Monoclinic TiNb4N5 from first principles

The starting structure is that of NbN (Fm-3m), with 1/5 of the Nb replaced by Ti in one ordered arrangement.

How was it computed?
Structure relaxed by r2SCAN in the program VASP. Relaxed separately: PBEsol (VASP) and the machine-learned potential PET-OMat-S.

Computing times, on virtual CPUs of a shared Intel Xeon server
Method | k-points | One run
r2SCAN (VASP) | 10×10×10 | 2.9 min on 16 CPUs
PBEsol (VASP) | 10×10×10 | 3.5 min on 8 CPUs
SCAN (VASP) | 10×10×10 | 5.7 min on 8 CPUs
PET-OMat-S | n/a | under 1 s on 1 CPU
One run is the wall time to compute the 10-atom cell from scratch, at fixed geometry with those k-points, plus any analysis of its bands, orbitals and charges, which differs between methods.

A machine-learned potential finds that this structure, once disturbed, distorts and gains at least 23 meV per atom. The density of states is a broadened average over interpolated bands, and can be 20% or more from the value at the Fermi level itself. The k-mesh alone can make changes of about 3% in the density of states, so its trend here is hardly resolved.

Where are the atoms?
Monoclinic, C2/m (No. 12), with a = 10.353 Å, b = 3.044 Å, c = 7.668 Å, β = 119.3°
N 4i (0.4177, 0, 0.111), 4i (0.1941, 0, 0.278), 2c (0, 0, 1/2)
Ti 2a (0, 0, 0)
Nb 4i (0.3825, 0, 0.587), 4i (0.7949, 0, 0.175)

What is known of its stability?
At 0 K, PET-OMat-S finds it unstable, with imaginary vibration in a supercell of 80 atoms (down to 68i cm⁻¹).

What does the calculation predict?
Property | Method and value
Formation energy (eV/atom) | r2SCAN gives −1.346, PBEsol gives −1.374, PET-OMat-S gives −1.108
Volume per atom (Å³) | r2SCAN gives 10.53, PBEsol gives 10.26, PET-OMat-S gives 10.79
Bulk modulus (GPa) | PET-OMat-S gives 273
Density of states at E_F (states/eV per atom) | r2SCAN gives 0.41, PBEsol gives 0.41

It has no band gap in r2SCAN, and the states at the Fermi level are mainly Nb d.